Monoclinic Cu4Ag2Al9 from first principles

Cu4Ag2Al9 was built from Ag2Al3 (C2/m) by replacing 66.7% of the Ag by Cu in an ordered pattern.

r2SCAN: meta-GGA DFT (VASP), gave the structure
PET-OMAD-S: machine-learned potential, relaxed for itself

Computing times, on virtual CPUs of a shared Intel Xeon server
Method | k-points | One run
r2SCAN (VASP) | 10×7×10 | not given
r2SCAN (GPAW) | 10×7×10 | 22 min on 8 CPUs
mBEEF (VASP) | 10×7×10 | not given
PET-OMAD-S | n/a | under 1 s on 1 CPU
One run is the wall time to compute the 15-atom cell from scratch, at fixed geometry with those k-points, plus any analysis of its bands, orbitals and charges, which differs between methods.

The density of states is a broadened average over interpolated bands, and can be 20% or more from the value at the Fermi level itself. The k-mesh alone changes the proportions of a cell here by 1.4%, so axial ratios and single lattice constants are uncertain by about that much.

Property | Method and value
Formation energy (eV/atom) | r2SCAN gives −0.052, PET-OMAD-S gives −0.077
Volume per atom (Å³) | r2SCAN gives 14.64, PET-OMAD-S gives 14.63
Bulk modulus (GPa) | PET-OMAD-S gives 100
Density of states within 0.4 eV of E_F (states/eV per atom) | r2SCAN gives 0.30

It has no band gap in r2SCAN.

At 0 K, PET-OMAD-S finds no imaginary vibration in a supercell of 60 atoms. Its r2SCAN energy of mixing from Ag2Al3 and Cu2Al3 in the Immm structure is +20 meV/atom.

The crystal is monoclinic, C2 (No. 5), with a = 4.765 Å, b = 13.456 Å, c = 6.859 Å, β = 93.3°. Its sites are Al 4c (0.167, 0.1705, 0.333), 2a (0, 0.6680, 0), 4c (0.167, 0.5610, 0.326), 2a (0, 0.0594, 0), 2a (0, 0.2792, 0), 4c (0.332, 0.2728, 0.666); Cu 4c (0.171, 0.3611, 0.323), 2a (0, 0.8617, 0), 2a (0, 0.4698, 0); Ag 4c (0.324, 0.4656, 0.667).